Trigonal InGa2BSb4 from first principles

InGa2BSb4 was derived from InGa2BAs4 (R3m; itself made from GaAs by substitution) by replacing As by Sb.

r2SCAN: meta-GGA DFT (VASP), gave the structure
PBEsol: plane-wave DFT (VASP), relaxed for itself
PET-OMat-S: machine-learned potential, relaxed for itself

Computing times, on virtual CPUs of a shared AMD EPYC server
Method | k-points | One run
r2SCAN (VASP) | 10×10×10 | 2.9 min on 16 CPUs
PBEsol (VASP) | 10×10×10 | 2.5 min on 8 CPUs
mBEEF (VASP) | 10×10×10 | 4.5 min on 12 CPUs
HSE06 (VASP) | 5×5×5 | 53 min on 16 CPUs
PET-OMat-S | n/a | under 1 s on 1 CPU
One run is the wall time to compute the 8-atom cell from scratch, at fixed geometry with those k-points, plus any analysis of its bands, orbitals and charges, which differs between methods.

The density of states is a broadened average over interpolated bands, and can be 20% or more from the value at the Fermi level itself.

The crystal is trigonal (R3m). Its primitive cell in extended XYZ format, in Å:
8
Lattice="-4.2612 0 0 2.1306 -3.6903 0 2.1306 1.2301 14.1012" pbc="T T T"
B 0 0 10.63
Ga 0 -2.46 13.952
Ga 0 -2.46 3.42
Sb 0 -2.46 11.302
Sb 0 0 8.348
Sb -2.131 -1.23 4.348
Sb 0 -2.46 0.775
In 2.131 -1.23 7.155

Method | Formation energy (eV/atom) | Volume per atom (Å³) | Bulk modulus (GPa) | Density of states at E_F (states/eV per atom)
r2SCAN | 0.073 | 27.72 | n/a | 0.06
PBEsol | 0.176 | 27.26 | n/a | 0.09
PET-OMat-S | 0.156 | 28.52 | 49 | n/a

It has no band gap in r2SCAN.

At 0 K, PET-OMat-S finds no imaginary vibration in a supercell of 32 atoms. In r2SCAN it is unstable against its elements.